Cs2KYNb2O8 (P3m1)

This crystal was modelled from K3LuV2O8 (P-3m1) by replacing V by Nb, then replacing Lu by Y, then replacing 66.7% of the K by Cs in an ordered pattern.

Method
r2SCAN: meta-GGA DFT (our DFT code), gave the structure
HSE06: hybrid DFT (our DFT code), at the r2SCAN geometry
PBEsol: plane-wave DFT (our DFT code), relaxed for itself
SevenNet-l3i5: machine-learned potential, relaxed for itself

Computing times, on virtual CPUs of a shared AMD EPYC server
Method | k-points | One run
r2SCAN (our DFT code) | 5×5×4 | 59 s on 1 CPU
PBEsol (our DFT code) | 5×5×4 | 36 s on 1 CPU
r2SCAN+D3(BJ) (our DFT code) | 5×5×4 | 38 s on 1 CPU
mTASK (VASP) | 5×5×4 | not given
HSE06 (our DFT code) | 3×3×2 | 63 s on 1 CPU
HSE06+BSE (VASP) | 4×4×3 | not given
SevenNet-l3i5 | n/a | under 1 s on 1 CPU
One run is the wall time to compute the 14-atom cell from scratch, at fixed geometry with those k-points, plus any analysis of its bands, orbitals and charges, which differs between methods. The time of a method with +BSE in its name includes its semilocal bands and screening, but not the run whose gap it borrows.

Properties
Band gap (eV): r2SCAN gives 4.91, HSE06 gives 5.96, PBEsol gives 4.36
Formation energy (eV/atom): r2SCAN gives −2.843, PBEsol gives −2.658, SevenNet-l3i5 gives −2.568
Volume per atom (Å³): r2SCAN gives 19.57, PBEsol gives 19.17, SevenNet-l3i5 gives 20.60
Mean static permittivity: r2SCAN gives 10.8, PBEsol gives 12.6
Bulk modulus (GPa): PBEsol gives 43, SevenNet-l3i5 gives 37
Harmonic-mean electron mass (m_e): r2SCAN gives 0.971, PBEsol gives 0.930
Mean electronic permittivity: r2SCAN gives 3.12, PBEsol gives 3.37

In r2SCAN the gap is indirect; the valence edge is mainly O p; the conduction edge is mainly Nb d and Y d. Excitons were added by the Bethe-Salpeter equation (HSE06+BSE, in VASP), on PBEsol bands moved rigidly to the gap of HSE06. In tests, such excitons' binding energies lay up to 35% above those of published calculations. The ions are held still. In a polar crystal their screening weakens the real binding, at times severalfold if it is well under 1 eV. The equation's k-mesh and limited bands can put its refractive index 5% off, or 10% near the absorption edge. HSE06's gap is often 1 to 3 eV too narrow in a wide-gap crystal, and about 1 eV in a thin film, which puts the excitons too low by as much, and an index up to 15% too high. In HSE06+BSE, the lowest direct exciton's binding energy is 1.71 eV, the lowest bright exciton's energy is 4.79 eV and the mean refractive index at 589 nm is 1.89. The binding energy counts from the smallest direct gap, and that exciton is dark or weak.

Stability
At 0 K, r2SCAN finds no imaginary vibration at the zone centre.

Structure
The crystal is trigonal (P3m1). Its primitive cell in extended XYZ format, in Å:
14
Lattice="6.2471 0 0 -3.1236 5.4102 0 0 0 8.1071" pbc="T T T"
O 0 3.607 7.781
O 3.124 1.803 0.273
O -1.534 4.492 5.385
O 4.641 0.927 2.733
O 0 1.836 5.385
O 3.124 3.555 2.733
O 1.534 4.492 5.385
O 1.606 0.927 2.733
Cs 0 0 8.091
Cs 0 3.607 2.444
K 3.124 1.803 5.729
Nb 0 3.607 5.997
Nb 3.124 1.803 2.075
Y 0 0 4.06